Relaxed structures: NbMn

Films of NbMn with (10-10) faces were cut to different thicknesses. Each has the bulk's composition, and bare surfaces. The in-plane lattice was held at the bulk's, and all atoms relaxed.

The (10-10) surface of NbMn (R-3m), 3.4 Å film, relaxed in PBE (VASP) (doubtful):
8
Lattice="11.5803 0 0 0 2.987 0 0 0 15.5868" pbc="T T F"
Nb 4.545 1.494 6.733
Mn 2.282 0 6.831
Mn 9.56 1.494 7.123
Nb 7.128 0 7.709
Nb 0.592 1.494 7.878
Mn 9.741 0 8.464
Mn 5.439 1.494 8.756
Nb 3.175 0 8.853
